Relaxed structures: Cs3AuGe4

Films of Cs3AuGe4 were cut with (001) or (100) faces. Each has the bulk's composition, and bare surfaces. The in-plane lattice was held at the bulk's, and all atoms relaxed.

Cs3AuGe4 (Pmmn), relaxed in r2SCAN+D3(BJ)-ATM:
{"group": "Pmmn", "origin": 2, "cell": {"a": 7.207, "b": 13.005, "c": 6.141}, "sites": [["Au", "2b", 0.25, 0.75, 0.1987], ["Cs", "2a", 0.25, 0.25, 0.9305], ["Cs", "4e", 0.25, 0.017, 0.3442], ["Ge", "4e", 0.25, 0.6446, 0.8356], ["Ge", "4f", 0.0622, 0.75, 0.5659]]}

The (001) surface of Cs3AuGe4 (Pmmn), 12.2 Å film, relaxed in HSE06:
32
Lattice="7.294 0 0 0 13.2567 0 0 0 24.4433" pbc="T T F"
Cs 0 2.743 6.585
Cs 0 10.514 6.585
Ge 2.369 0 6.783
Ge 4.925 0 6.783
Au 0 6.628 7.9
Cs 3.647 6.628 8.355
Ge 3.647 1.413 8.453
Ge 3.647 11.844 8.453
Cs 0 0 9.674
Ge 0 5.133 9.958
Ge 0 8.123 9.958
Au 3.647 0 10.685
Cs 3.647 3.606 11.281
Cs 3.647 9.651 11.281
Ge 1.37 6.628 11.47
Ge 5.924 6.628 11.47
Ge 2.277 0 12.974
Ge 5.017 0 12.974
Cs 0 3.023 13.162
Cs 0 10.234 13.162
Au 0 6.628 13.758
Ge 3.647 1.495 14.486
Ge 3.647 11.762 14.486
Cs 3.647 6.628 14.769
Ge 0 5.216 15.991
Ge 0 8.041 15.991
Cs 0 0 16.088
Au 3.647 0 16.543
Ge 1.278 6.628 17.66
Ge 6.016 6.628 17.66
Cs 3.647 3.886 17.858
Cs 3.647 9.371 17.858

The (001) surface of Cs3AuGe4 (Pmmn), 12.2 Å film, relaxed in PBEsol:
32
Lattice="7.1087 0 0 0 12.9562 0 0 0 24.4433" pbc="T T F"
Cs 0 2.769 6.726
Cs 0 10.187 6.726
Ge 2.266 0 6.847
Ge 4.843 0 6.847
Au 0 6.478 7.992
Cs 3.554 6.478 8.419
Ge 3.554 1.417 8.497
Ge 3.554 11.539 8.497
Cs 0 0 9.713
Ge 0 4.987 10.021
Ge 0 7.969 10.021
Au 3.554 0 10.686
Cs 3.554 3.534 11.329
Cs 3.554 9.422 11.329
Ge 1.381 6.478 11.527
Ge 5.728 6.478 11.527
Ge 2.174 0 12.917
Ge 4.935 0 12.917
Cs 0 2.944 13.114
Cs 0 10.012 13.114
Au 0 6.478 13.757
Ge 3.554 1.491 14.422
Ge 3.554 11.465 14.422
Cs 3.554 6.478 14.73
Ge 0 5.061 15.946
Ge 0 7.895 15.946
Cs 0 0 16.025
Au 3.554 0 16.451
Ge 1.289 6.478 17.597
Ge 5.82 6.478 17.597
Cs 3.554 3.709 17.718
Cs 3.554 9.247 17.718

The (001) surface of Cs3AuGe4 (Pmmn), 12.2 Å film, relaxed in r2SCAN:
32
Lattice="7.2649 0 0 0 13.1506 0 0 0 24.4433" pbc="T T F"
Cs 0 2.794 6.65
Cs 0 10.357 6.65
Ge 2.345 0 6.804
Ge 4.92 0 6.804
Au 0 6.575 7.955
Ge 3.632 1.419 8.441
Cs 3.632 6.575 8.375
Ge 3.632 11.732 8.441
Cs 0 0 9.699
Ge 0 5.088 10.007
Ge 0 8.062 10.007
Au 3.632 0 10.652
Cs 3.632 3.586 11.312
Cs 3.632 9.565 11.312
Ge 1.369 6.575 11.517
Ge 5.896 6.575 11.517
Ge 2.263 0 12.926
Ge 5.002 0 12.926
Cs 0 2.989 13.131
Cs 0 10.161 13.131
Au 0 6.575 13.791
Ge 3.632 1.487 14.437
Ge 3.632 11.664 14.437
Cs 3.632 6.575 14.744
Ge 0 5.156 16.002
Ge 0 7.994 16.002
Cs 0 0 16.069
Au 3.632 0 16.488
Ge 1.287 6.575 17.639
Ge 5.977 6.575 17.639
Cs 3.632 3.782 17.793
Cs 3.632 9.369 17.793

The (001) surface of Cs3AuGe4 (Pmmn), 12.2 Å film, relaxed in r2SCAN+D3(BJ)-ATM:
32
Lattice="7.2058 0 0 0 13.0042 0 0 0 24.4433" pbc="T T F"
Cs 0 2.79 6.66
Cs 0 10.214 6.66
Ge 2.316 0 6.808
Ge 4.889 0 6.808
Au 0 6.502 7.966
Ge 3.603 1.421 8.441
Cs 3.603 6.502 8.381
Ge 3.603 11.584 8.441
Cs 0 0 9.706
Ge 0 5.014 10.017
Ge 0 7.99 10.017
Au 3.603 0 10.648
Cs 3.603 3.554 11.327
Cs 3.603 9.45 11.327
Ge 1.366 6.502 11.522
Ge 5.84 6.502 11.522
Ge 2.237 0 12.921
Ge 4.969 0 12.921
Cs 0 2.948 13.117
Cs 0 10.056 13.117
Au 0 6.502 13.795
Ge 3.603 1.488 14.427
Ge 3.603 11.517 14.427
Cs 3.603 6.502 14.738
Ge 0 5.081 16.002
Ge 0 7.923 16.002
Cs 0 0 16.062
Au 3.603 0 16.477
Ge 1.286 6.502 17.635
Ge 5.919 6.502 17.635
Cs 3.603 3.712 17.783
Cs 3.603 9.292 17.783

The (100) surface of Cs3AuGe4 (Pmmn), 10.7 Å film, relaxed in r2SCAN+D3(BJ)-ATM:
24
Lattice="13.0042 0 0 0 6.1405 0 0 0 22.8366" pbc="T T F"
Ge 0 2.555 6.463
Cs 3.212 3.926 7.336
Cs 9.792 3.926 7.336
Ge 1.357 0.948 7.886
Ge 11.647 0.948 7.886
Au 0 4.851 7.895
Cs 6.502 0.473 8.128
Ge 0 2.623 9.23
Ge 6.502 3.624 10.065
Au 6.502 1.375 11.418
Cs 2.928 2.263 11.418
Cs 10.076 2.263 11.418
Ge 5.114 5.271 11.418
Ge 7.89 5.271 11.418
Cs 0 5.707 11.418
Ge 6.502 3.624 12.772
Ge 0 2.623 13.607
Cs 6.502 0.473 14.709
Au 0 4.851 14.942
Ge 1.357 0.948 14.951
Ge 11.647 0.948 14.951
Cs 3.212 3.926 15.501
Cs 9.792 3.926 15.501
Ge 0 2.555 16.374
